Relaxed structures: Zr2N2S

Films of Zr2N2S with (11-20) faces were cut to different thicknesses. Each has the bulk's composition, and bare surfaces. The in-plane lattice was held at the bulk's, and all atoms relaxed.

Zr2N2S (P-3m1), relaxed in HSE06 (VASP):
{"group": "P-3m1", "cell": {"a": 3.604, "c": 6.411}, "sites": [["N", "2d", "1/3", "2/3", 0.6342], ["S", "1a", 0, 0, 0], ["Zr", "2d", "1/3", "2/3", 0.2963]]}

Zr2N2S (P-3m1), relaxed in PBEsol (GPAW):
{"group": "P-3m1", "cell": {"a": 3.586, "c": 6.36}, "sites": [["N", "2d", "1/3", "2/3", 0.635], ["S", "1a", 0, 0, 0], ["Zr", "2d", "1/3", "2/3", 0.2951]]}

The (11-20) surface of Zr2N2S (P-3m1), 3.6 Å film, relaxed in HSE06 (VASP):
10
Lattice="6.4113 0 0 0 6.2419 0 0 0 14.7972" pbc="T T F"
S 0 3.121 6.43
N 2.422 1.043 6.464
N 3.989 5.199 6.464
Zr 4.487 1.029 6.739
Zr 1.924 5.213 6.739
Zr 1.924 2.092 8.058
Zr 4.487 4.15 8.058
N 3.989 2.078 8.333
N 2.422 4.164 8.333
S 0 0 8.367

The (11-20) surface of Zr2N2S (P-3m1), 3.6 Å film, relaxed in PBEsol (GPAW):
10
Lattice="6.3599 0 0 0 6.2108 0 0 0 14.7972" pbc="T T F"
S 0 3.105 6.435
N 2.397 1.039 6.462
N 3.963 5.171 6.462
Zr 4.461 1.033 6.733
Zr 1.899 5.178 6.733
Zr 1.899 2.073 8.064
Zr 4.461 4.138 8.064
N 3.963 2.066 8.335
N 2.397 4.145 8.335
S 0 0 8.362

The (11-20) surface of Zr2N2S (P-3m1), 3.6 Å film, relaxed in r2SCAN (VASP):
10
Lattice="6.4384 0 0 0 6.2686 0 0 0 14.7972" pbc="T T F"
S 0 3.134 6.428
N 2.434 1.048 6.458
N 4.005 5.221 6.458
Zr 4.511 1.034 6.735
Zr 1.928 5.234 6.735
Zr 1.928 2.1 8.062
Zr 4.511 4.168 8.062
N 4.005 2.087 8.339
N 2.434 4.182 8.339
S 0 0 8.369

The (11-20) surface of Zr2N2S (P-3m1), 5.4 Å film, relaxed in HSE06 (VASP):
15
Lattice="6.4113 0 0 0 6.2419 0 0 0 16.5945" pbc="T T F"
S 0 3.121 6.423
N 2.361 1.002 6.526
N 4.051 5.24 6.526
Zr 4.382 1.018 6.597
Zr 2.029 5.224 6.597
S 0 0 8.297
Zr 1.796 2.079 8.297
N 4.035 2.067 8.297
N 2.377 4.175 8.297
Zr 4.615 4.163 8.297
Zr 4.382 1.018 9.998
Zr 2.029 5.224 9.998
N 2.361 1.002 10.068
N 4.051 5.24 10.068
S 0 3.121 10.171

The (11-20) surface of Zr2N2S (P-3m1), 5.4 Å film, relaxed in PBEsol (GPAW):
15
Lattice="6.3599 0 0 0 6.2108 0 0 0 16.5945" pbc="T T F"
S 0 3.105 6.439
N 2.337 1.001 6.53
N 4.023 5.209 6.53
Zr 4.361 1.018 6.601
Zr 1.999 5.193 6.601
S 0 0 8.297
Zr 1.781 2.065 8.297
N 4.008 2.057 8.297
Zr 4.579 4.146 8.297
N 2.352 4.154 8.297
Zr 4.361 1.018 9.994
Zr 1.999 5.193 9.994
N 2.337 1.001 10.065
N 4.023 5.209 10.065
S 0 3.105 10.156

The (11-20) surface of Zr2N2S (P-3m1), 5.4 Å film, relaxed in r2SCAN (VASP):
15
Lattice="6.4384 0 0 0 6.2686 0 0 0 16.5945" pbc="T T F"
S 0 3.134 6.414
N 2.372 1.007 6.521
N 4.066 5.261 6.521
Zr 4.407 1.025 6.588
Zr 2.032 5.244 6.588
S 0 0 8.297
Zr 1.803 2.089 8.297
N 4.055 2.077 8.297
N 2.383 4.192 8.297
Zr 4.636 4.179 8.297
Zr 4.407 1.025 10.006
Zr 2.032 5.244 10.006
N 2.372 1.007 10.074
N 4.066 5.261 10.074
S 0 3.134 10.18

The (11-20) surface of Zr2N2S (P-3m1), 7.2 Å film, relaxed in HSE06 (VASP):
20
Lattice="6.4113 0 0 0 6.2419 0 0 0 18.3917" pbc="T T F"
S 0 3.121 6.396
N 2.401 1.023 6.515
N 4.01 5.219 6.515
Zr 4.424 1.019 6.648
Zr 1.988 5.223 6.648
Zr 1.86 2.088 8.207
Zr 4.551 4.154 8.207
S 0 0 8.256
N 4.076 2.07 8.339
N 2.335 4.172 8.339
N 2.335 1.051 10.053
S 0 3.121 10.135
N 4.076 5.191 10.053
Zr 4.551 1.033 10.185
Zr 1.86 5.209 10.185
Zr 1.988 2.102 11.743
Zr 4.424 4.139 11.743
N 4.01 2.098 11.877
N 2.401 4.144 11.877
S 0 0 11.996

The (11-20) surface of Zr2N2S (P-3m1), 7.2 Å film, relaxed in PBEsol (GPAW):
20
Lattice="6.3599 0 0 0 6.2108 0 0 0 18.3917" pbc="T T F"
S 0 3.105 6.414
N 2.375 1.021 6.52
N 3.985 5.19 6.52
Zr 4.4 1.019 6.656
Zr 1.96 5.192 6.656
Zr 1.839 2.076 8.212
Zr 4.521 4.135 8.212
S 0 0 8.272
N 4.046 2.059 8.345
N 2.313 4.152 8.345
N 2.313 1.047 10.047
N 4.046 5.164 10.047
S 0 3.105 10.12
Zr 4.521 1.029 10.18
Zr 1.839 5.182 10.18
Zr 1.96 2.087 11.736
Zr 4.4 4.124 11.736
N 3.985 2.084 11.872
N 2.375 4.126 11.872
S 0 0 11.978

The (11-20) surface of Zr2N2S (P-3m1), 7.2 Å film, relaxed in r2SCAN (VASP):
20
Lattice="6.4384 0 0 0 6.2686 0 0 0 18.3917" pbc="T T F"
S 0 3.134 6.383
N 2.413 1.028 6.505
N 4.026 5.24 6.505
Zr 4.448 1.025 6.637
Zr 1.99 5.243 6.637
Zr 1.866 2.097 8.201
Zr 4.573 4.171 8.201
S 0 0 8.25
N 4.095 2.08 8.337
N 2.344 4.189 8.337
N 2.344 1.055 10.055
S 0 3.134 10.141
N 4.095 5.214 10.055
Zr 4.573 1.037 10.19
Zr 1.866 5.232 10.19
Zr 1.99 2.109 11.754
Zr 4.448 4.159 11.754
N 4.026 2.106 11.887
N 2.413 4.163 11.887
S 0 0 12.009
